Relaxed structures: B7N4P3

A uniaxial stress strained B7N4P3 along [100]. Positive strain is tensile. Indices refer to the conventional cell of the ordered crystal (I-4m2). The atoms and the rest of the lattice relaxed, so that the only stress is the imposed one.

B7N4P3 (I-4m2), relaxed in HSE06 (VASP):
{"group": "I-4m2", "cell": {"a": 2.835, "c": 27.985}, "sites": [["B", "2b", 0, 0, 0.5], ["B", "4e", 0, 0, 0.0608], ["B", "4e", 0, 0, 0.2076], ["B", "4e", 0, 0, 0.3784], ["N", "4f", 0, 0.5, 0.091], ["N", "4f", 0, 0.5, 0.5304], ["P", "2c", 0, 0.5, 0.25], ["P", "4f", 0, 0.5, 0.6653]]}

B7N4P3 (I-4m2), relaxed in PBEsol (VASP):
{"group": "I-4m2", "cell": {"a": 2.84, "c": 28.045}, "sites": [["B", "2b", 0, 0, 0.5], ["B", "4e", 0, 0, 0.0607], ["B", "4e", 0, 0, 0.2075], ["B", "4e", 0, 0, 0.3787], ["N", "4f", 0, 0.5, 0.0908], ["N", "4f", 0, 0.5, 0.5304], ["P", "2c", 0, 0.5, 0.25], ["P", "4f", 0, 0.5, 0.6652]]}

B7N4P3 (I-4m2), +1% uniaxial strain along [100], relaxed in HSE06 (VASP):
{"group": "Imm2", "cell": {"a": 2.834, "b": 2.864, "c": 27.92}, "sites": [["B", "2a", 0, 0, 0.0608], ["B", "2a", 0, 0, 0.2074], ["B", "2a", 0, 0, 0.3784], ["B", "2a", 0, 0, 0.5001], ["B", "2a", 0, 0, 0.6215], ["B", "2a", 0, 0, 0.7922], ["B", "2a", 0, 0, 0.9393], ["N", "2b", 0, 0.5, 0.0304], ["N", "2b", 0, 0.5, 0.4696], ["N", "2b", 0, 0.5, 0.5909], ["N", "2b", 0, 0.5, 0.9091], ["P", "2b", 0, 0.5, 0.1654], ["P", "2b", 0, 0.5, 0.3347], ["P", "2b", 0, 0.5, 0.75]]}

B7N4P3 (I-4m2), +1% uniaxial strain along [100], relaxed in PBEsol (VASP):
{"group": "Imm2", "cell": {"a": 2.839, "b": 2.869, "c": 27.976}, "sites": [["B", "2b", 0, 0.5, 0.0607], ["B", "2b", 0, 0.5, 0.2074], ["B", "2b", 0, 0.5, 0.3787], ["B", "2b", 0, 0.5, 0.5001], ["B", "2b", 0, 0.5, 0.6212], ["B", "2b", 0, 0.5, 0.7923], ["B", "2b", 0, 0.5, 0.9394], ["N", "2a", 0, 0, 0.0304], ["N", "2a", 0, 0, 0.4697], ["N", "2a", 0, 0, 0.5907], ["N", "2a", 0, 0, 0.9093], ["P", "2a", 0, 0, 0.1652], ["P", "2a", 0, 0, 0.3349], ["P", "2a", 0, 0, 0.75]]}

B7N4P3 (I-4m2), +1% uniaxial strain along [100], relaxed in r2SCAN (VASP):
{"group": "Imm2", "cell": {"a": 2.85, "b": 2.88, "c": 27.987}, "sites": [["B", "2b", 0, 0.5, 0.061], ["B", "2b", 0, 0.5, 0.2076], ["B", "2b", 0, 0.5, 0.3779], ["B", "2b", 0, 0.5, 0.5001], ["B", "2b", 0, 0.5, 0.6221], ["B", "2b", 0, 0.5, 0.7921], ["B", "2b", 0, 0.5, 0.9392], ["N", "2a", 0, 0, 0.0305], ["N", "2a", 0, 0, 0.4695], ["N", "2a", 0, 0, 0.5911], ["N", "2a", 0, 0, 0.9089], ["P", "2a", 0, 0, 0.1656], ["P", "2a", 0, 0, 0.3345], ["P", "2a", 0, 0, 0.75]]}

B7N4P3 (I-4m2), +2% uniaxial strain along [100], relaxed in HSE06 (VASP):
{"group": "Imm2", "cell": {"a": 2.832, "b": 2.892, "c": 27.856}, "sites": [["B", "2b", 0, 0.5, 0.0609], ["B", "2b", 0, 0.5, 0.2073], ["B", "2b", 0, 0.5, 0.3784], ["B", "2b", 0, 0.5, 0.5001], ["B", "2b", 0, 0.5, 0.6215], ["B", "2b", 0, 0.5, 0.7921], ["B", "2b", 0, 0.5, 0.9394], ["N", "2a", 0, 0, 0.0304], ["N", "2a", 0, 0, 0.4696], ["N", "2a", 0, 0, 0.5909], ["N", "2a", 0, 0, 0.9091], ["P", "2a", 0, 0, 0.1654], ["P", "2a", 0, 0, 0.3348], ["P", "2a", 0, 0, 0.7501]]}

B7N4P3 (I-4m2), +2% uniaxial strain along [100], relaxed in PBEsol (VASP):
{"group": "Imm2", "cell": {"a": 2.838, "b": 2.897, "c": 27.907}, "sites": [["B", "2a", 0, 0, 0.0608], ["B", "2a", 0, 0, 0.2072], ["B", "2a", 0, 0, 0.3786], ["B", "2a", 0, 0, 0.5001], ["B", "2a", 0, 0, 0.6212], ["B", "2a", 0, 0, 0.7922], ["B", "2a", 0, 0, 0.9395], ["N", "2b", 0, 0.5, 0.0304], ["N", "2b", 0, 0.5, 0.4697], ["N", "2b", 0, 0.5, 0.5907], ["N", "2b", 0, 0.5, 0.9093], ["P", "2b", 0, 0.5, 0.1652], ["P", "2b", 0, 0.5, 0.335], ["P", "2b", 0, 0.5, 0.7501]]}

B7N4P3 (I-4m2), +2% uniaxial strain along [100], relaxed in r2SCAN (VASP):
{"group": "Imm2", "cell": {"a": 2.848, "b": 2.908, "c": 27.925}, "sites": [["B", "2b", 0, 0.5, 0.061], ["B", "2b", 0, 0.5, 0.2074], ["B", "2b", 0, 0.5, 0.3778], ["B", "2b", 0, 0.5, 0.5002], ["B", "2b", 0, 0.5, 0.622], ["B", "2b", 0, 0.5, 0.792], ["B", "2b", 0, 0.5, 0.9393], ["N", "2a", 0, 0, 0.0305], ["N", "2a", 0, 0, 0.4695], ["N", "2a", 0, 0, 0.5911], ["N", "2a", 0, 0, 0.9089], ["P", "2a", 0, 0, 0.1656], ["P", "2a", 0, 0, 0.3346], ["P", "2a", 0, 0, 0.7501]]}

B7N4P3 (I-4m2), +3% uniaxial strain along [100], relaxed in HSE06 (VASP):
{"group": "Imm2", "cell": {"a": 2.831, "b": 2.92, "c": 27.793}, "sites": [["B", "2a", 0, 0, 0.0609], ["B", "2a", 0, 0, 0.2071], ["B", "2a", 0, 0, 0.3783], ["B", "2a", 0, 0, 0.5002], ["B", "2a", 0, 0, 0.6214], ["B", "2a", 0, 0, 0.792], ["B", "2a", 0, 0, 0.9395], ["N", "2b", 0, 0.5, 0.0304], ["N", "2b", 0, 0.5, 0.4697], ["N", "2b", 0, 0.5, 0.5908], ["N", "2b", 0, 0.5, 0.9092], ["P", "2b", 0, 0.5, 0.1654], ["P", "2b", 0, 0.5, 0.3349], ["P", "2b", 0, 0.5, 0.7501]]}

B7N4P3 (I-4m2), +3% uniaxial strain along [100], relaxed in PBEsol (VASP):
{"group": "Imm2", "cell": {"a": 2.836, "b": 2.925, "c": 27.838}, "sites": [["B", "2b", 0, 0.5, 0.0608], ["B", "2b", 0, 0.5, 0.207], ["B", "2b", 0, 0.5, 0.3786], ["B", "2b", 0, 0.5, 0.5002], ["B", "2b", 0, 0.5, 0.6211], ["B", "2b", 0, 0.5, 0.792], ["B", "2b", 0, 0.5, 0.9396], ["N", "2a", 0, 0, 0.0304], ["N", "2a", 0, 0, 0.4697], ["N", "2a", 0, 0, 0.5906], ["N", "2a", 0, 0, 0.9094], ["P", "2a", 0, 0, 0.1653], ["P", "2a", 0, 0, 0.3351], ["P", "2a", 0, 0, 0.7501]]}

B7N4P3 (I-4m2), +3% uniaxial strain along [100], relaxed in r2SCAN (VASP):
{"group": "Imm2", "cell": {"a": 2.847, "b": 2.937, "c": 27.864}, "sites": [["B", "2a", 0, 0, 0.0611], ["B", "2a", 0, 0, 0.2072], ["B", "2a", 0, 0, 0.3778], ["B", "2a", 0, 0, 0.5002], ["B", "2a", 0, 0, 0.622], ["B", "2a", 0, 0, 0.7918], ["B", "2a", 0, 0, 0.9394], ["N", "2b", 0, 0.5, 0.0305], ["N", "2b", 0, 0.5, 0.4695], ["N", "2b", 0, 0.5, 0.591], ["N", "2b", 0, 0.5, 0.909], ["P", "2b", 0, 0.5, 0.1656], ["P", "2b", 0, 0.5, 0.3346], ["P", "2b", 0, 0.5, 0.7501]]}

B7N4P3 (I-4m2), +3% uniaxial strain along [100], other dimensions held, relaxed in HSE06 (VASP):
{"group": "Imm2", "cell": {"a": 2.835, "b": 2.92, "c": 27.984}, "sites": [["B", "2b", 0, 0.5, 0.061], ["B", "2b", 0, 0.5, 0.2072], ["B", "2b", 0, 0.5, 0.3782], ["B", "2b", 0, 0.5, 0.5002], ["B", "2b", 0, 0.5, 0.6216], ["B", "2b", 0, 0.5, 0.792], ["B", "2b", 0, 0.5, 0.9395], ["N", "2a", 0, 0, 0.0304], ["N", "2a", 0, 0, 0.4696], ["N", "2a", 0, 0, 0.5909], ["N", "2a", 0, 0, 0.9091], ["P", "2a", 0, 0, 0.1655], ["P", "2a", 0, 0, 0.3348], ["P", "2a", 0, 0, 0.7501]]}

B7N4P3 (I-4m2), +3% uniaxial strain along [100], other dimensions held, relaxed in PBEsol (VASP):
{"group": "Imm2", "cell": {"a": 2.84, "b": 2.925, "c": 28.045}, "sites": [["B", "2b", 0, 0.5, 0.0609], ["B", "2b", 0, 0.5, 0.2071], ["B", "2b", 0, 0.5, 0.3785], ["B", "2b", 0, 0.5, 0.5002], ["B", "2b", 0, 0.5, 0.6213], ["B", "2b", 0, 0.5, 0.792], ["B", "2b", 0, 0.5, 0.9396], ["N", "2a", 0, 0, 0.0304], ["N", "2a", 0, 0, 0.4697], ["N", "2a", 0, 0, 0.5907], ["N", "2a", 0, 0, 0.9093], ["P", "2a", 0, 0, 0.1653], ["P", "2a", 0, 0, 0.335], ["P", "2a", 0, 0, 0.7501]]}

B7N4P3 (I-4m2), +3% uniaxial strain along [100], other dimensions held, relaxed in r2SCAN (VASP):
{"group": "Imm2", "cell": {"a": 2.851, "b": 2.937, "c": 28.05}, "sites": [["B", "2b", 0, 0.5, 0.0612], ["B", "2b", 0, 0.5, 0.2073], ["B", "2b", 0, 0.5, 0.3777], ["B", "2b", 0, 0.5, 0.5002], ["B", "2b", 0, 0.5, 0.6222], ["B", "2b", 0, 0.5, 0.7918], ["B", "2b", 0, 0.5, 0.9393], ["N", "2a", 0, 0, 0.0305], ["N", "2a", 0, 0, 0.4695], ["N", "2a", 0, 0, 0.5911], ["N", "2a", 0, 0, 0.9088], ["P", "2a", 0, 0, 0.1657], ["P", "2a", 0, 0, 0.3345], ["P", "2a", 0, 0, 0.7501]]}
